Computed properties of Ag2MnCoO4 (P-6m2)

This crystal was built from AgNiO2 (P63/mmc) by replacing Ni by Co, then making a 2 + 2 superlattice of Co and Mn (0001) planes.

Method
Quantum ESPRESSO relaxed the cell in PBEsol, with GBRV 1.5 ultrasoft PBEsol pseudopotentials, cutoffs of 50 Ry for the orbitals and 400 Ry for the density, and Gaussian smearing of 0.1 eV. A copy was also relaxed with the machine-learned potential PET-OMat-S.

Computing times, on virtual CPUs of a shared server
Method | k-points | One run
PBEsol (Quantum ESPRESSO) | 12×12×1 | 3 min on 16 CPUs
PET-OMat-S | n/a | under 1 s on 1 CPU
One run is the wall time to compute the 16-atom cell from scratch, at fixed geometry with those k-points, plus any analysis of its bands, orbitals and charges, which differs between methods.

A machine-learned potential finds that this structure, once disturbed, distorts and gains at least 8 meV per atom. The density of states is a broadened average over interpolated bands, and can be 20% or more from the value at the Fermi level itself. PBEsol often misses the gap of magnetic compounds like this one. The formation energy's elemental references include antiferromagnetic fcc Mn. Bulk Ag2MnCoO4 (2 + 2 superlattice) was computed with parallel spins. At its relaxed geometry under PBEsol, one antiparallel start ends within 15 meV per magnetic atom, so the true order is left open.

Structure
data_Ag2MnCoO4
_symmetry_space_group_name_H-M 'P-6m2'
_symmetry_Int_Tables_number 187
_cell_length_a 2.834
_cell_length_b 2.834
_cell_length_c 25.237
_cell_angle_alpha 90
_cell_angle_beta 90
_cell_angle_gamma 120
loop_
_atom_site_label
_atom_site_fract_x
_atom_site_fract_y
_atom_site_fract_z
O1 0.3333 0.6667 0.1705
O2 0.3333 0.6667 0.3406
O3 0.6667 0.3333 0.0898
O4 0.6667 0.3333 0.4159
Mn1 0 0 0.1296
Co1 0 0 0.3782
Ag1 0.6667 0.3333 0
Ag2 0.6667 0.3333 0.5
Ag3 0.3333 0.6667 0.2561

Stability
At 0 K, PET-OMat-S finds it unstable, with imaginary vibration at the zone centre (down to 272i cm⁻¹).

Properties
Formation energy (eV/atom): PBEsol gives −1.002
Spin moment per atom (μB): PBEsol gives 0.28
Volume per atom (Å³): PBEsol gives 10.97, PET-OMat-S gives 11.98
Density of states within 0.4 eV of E_F (states/eV per atom): PBEsol gives 0.32

It has no band gap in PBEsol, and the states at the Fermi level are mainly Mn d.